Relaxed structures: LaY3Si4

The La and Y atoms of LaY3Si4 were arranged in different patterns on the sites that they share. All patterns used one cell of 16 atoms with 8 of these sites, and the atoms and the lattice relaxed.

LaY3Si4 (Pm), Amm2 order with 39% unlike pairs, relaxed in r2SCAN:
{"group": "Pm", "cell": {"a": 4.42, "b": 6.454, "c": 6.762, "beta": 109.06}, "sites": [["La", "1a", 0.9465, 0, 0.8931], ["Si", "2c", 0.4029, 0.3131, 0.8056], ["Si", "2c", 0.5992, 0.1966, 0.1986], ["Y", "1a", 0.2227, 0, 0.4454], ["Y", "1b", 0.0501, 0.5, 0.1], ["Y", "1b", 0.7765, 0.5, 0.553]]}

LaY3Si4 (Pm), Amm2 order with 39% unlike pairs, relaxed in PBEsol:
{"group": "Pm", "cell": {"a": 4.365, "b": 6.394, "c": 6.673, "beta": 109.08}, "sites": [["La", "1a", 0.9462, 0, 0.8925], ["Si", "2c", 0.4029, 0.3117, 0.8056], ["Si", "2c", 0.5989, 0.1972, 0.198], ["Y", "1a", 0.2232, 0, 0.4466], ["Y", "1b", 0.0507, 0.5, 0.1012], ["Y", "1b", 0.7762, 0.5, 0.5524]]}

LaY3Si4 (Pm), Amm2 order with 39% unlike pairs, relaxed in r2SCAN+D3(BJ):
{"group": "Pm", "cell": {"a": 4.401, "b": 6.425, "c": 6.712, "beta": 109.13}, "sites": [["La", "1a", 0.946, 0, 0.8921], ["Si", "2c", 0.4028, 0.3131, 0.8055], ["Si", "2c", 0.5994, 0.1966, 0.1989], ["Y", "1a", 0.2228, 0, 0.4459], ["Y", "1b", 0.0503, 0.5, 0.1004], ["Y", "1b", 0.7764, 0.5, 0.5528]]}

LaY3Si4 (Amm2), Amm2 order with 50% unlike pairs, relaxed in r2SCAN:
{"group": "Amm2", "cell": {"a": 6.373, "b": 4.349, "c": 13.241}, "sites": [["La", "2b", 0.5, 0, 0.2261], ["Si", "4c", 0.1901, 0, 0.4087], ["Si", "4c", 0.3032, 0, 0.5924], ["Y", "2a", 0, 0, 0.0488], ["Y", "2a", 0, 0, 0.7783], ["Y", "2b", 0.5, 0, 0.9526]]}

LaY3Si4 (Amm2), Amm2 order with 50% unlike pairs, relaxed in PBEsol:
{"group": "Amm2", "cell": {"a": 6.32, "b": 4.281, "c": 13.088}, "sites": [["La", "2a", 0, 0, 0.2267], ["Si", "4c", 0.1976, 0, 0.593], ["Si", "4c", 0.3087, 0, 0.4081], ["Y", "2a", 0, 0, 0.9522], ["Y", "2b", 0.5, 0, 0.0489], ["Y", "2b", 0.5, 0, 0.7774]]}

LaY3Si4 (Cm), Cm order with 44% unlike pairs, relaxed in PBEsol:
{"group": "Cm", "cell": {"a": 8.629, "b": 12.742, "c": 6.773, "beta": 108.9}, "sites": [["La", "2a", 0.0113, 0, 0.5413], ["La", "2a", 0.1584, 0.5, 0.1116], ["Si", "4b", 0.328, 0.4003, 0.8047], ["Si", "4b", 0.3295, 0.0978, 0.8094], ["Si", "4b", 0.4217, 0.1522, 0.1925], ["Si", "4b", 0.4272, 0.3412, 0.1826], ["Y", "2a", 0.0134, 0.5, 0.554], ["Y", "2a", 0.1496, 0, 0.0931], ["Y", "4b", 0.1021, 0.2514, 0.899], ["Y", "4b", 0.2392, 0.2487, 0.4461]]}

LaY3Si4 (Cm), Cm order with 44% unlike pairs, relaxed in r2SCAN+D3(BJ):
{"group": "Cm", "cell": {"a": 8.706, "b": 12.801, "c": 6.811, "beta": 108.95}, "sites": [["La", "2a", 0.0118, 0, 0.5417], ["La", "2a", 0.1583, 0.5, 0.1118], ["Si", "4b", 0.3279, 0.4005, 0.8046], ["Si", "4b", 0.3298, 0.0974, 0.8099], ["Si", "4b", 0.4216, 0.1527, 0.1921], ["Si", "4b", 0.427, 0.3406, 0.1823], ["Y", "2a", 0.0133, 0.5, 0.5543], ["Y", "2a", 0.1496, 0, 0.0928], ["Y", "4b", 0.1023, 0.2514, 0.8993], ["Y", "4b", 0.239, 0.2482, 0.4457]]}

LaY3Si4 (Cm), Cm order with 39% unlike pairs, relaxed in r2SCAN:
{"group": "Cm", "cell": {"a": 8.765, "b": 12.845, "c": 6.841, "beta": 108.49}, "sites": [["La", "2a", 0.0141, 0.5, 0.5468], ["La", "2a", 0.1521, 0.5, 0.1044], ["Si", "4b", 0.323, 0.0993, 0.8071], ["Si", "4b", 0.3357, 0.4023, 0.8079], ["Si", "4b", 0.4183, 0.1581, 0.1837], ["Si", "4b", 0.4293, 0.3463, 0.1903], ["Y", "2a", 0.0175, 0, 0.5527], ["Y", "2a", 0.1515, 0, 0.0961], ["Y", "4b", 0.102, 0.2513, 0.9001], ["Y", "4b", 0.2382, 0.2494, 0.4451]]}

LaY3Si4 (Cm), Cm order with 39% unlike pairs, relaxed in PBEsol:
{"group": "Cm", "cell": {"a": 8.644, "b": 12.728, "c": 6.752, "beta": 108.43}, "sites": [["La", "2a", 0.0148, 0.5, 0.5456], ["La", "2a", 0.1517, 0.5, 0.1055], ["Si", "4b", 0.3229, 0.0994, 0.8057], ["Si", "4b", 0.3356, 0.4018, 0.8081], ["Si", "4b", 0.4181, 0.1576, 0.1843], ["Si", "4b", 0.4297, 0.3471, 0.1913], ["Y", "2a", 0.0167, 0, 0.5515], ["Y", "2a", 0.1521, 0, 0.0971], ["Y", "4b", 0.1018, 0.2516, 0.8992], ["Y", "4b", 0.2383, 0.25, 0.4459]]}
